Relaxed structures: MgB2

In MgB2, a fraction x of the Mg atoms was replaced by Hf. Every composition used one cell of 9 atoms with 3 of these sites, and the atoms and the lattice relaxed.

HfMg2B6 (R-3m), relaxed in PBE (Quantum ESPRESSO):
{"group": "R-3m", "cell": {"a": 5.382, "c": 10.52}, "sites": [["B", "18g", 0, 0.3356, 0.5], ["Hf", "3a", 0, 0, 0], ["Mg", "6c", 0, 0, 0.3339]]}

Hf2MgB6 (R-3m), relaxed in PBE (Quantum ESPRESSO):
{"group": "R-3m", "cell": {"a": 5.416, "c": 10.527}, "sites": [["B", "18g", 0, 0.3329, 0.5], ["Hf", "6c", 0, 0, 0.3363], ["Mg", "3a", 0, 0, 0]]}
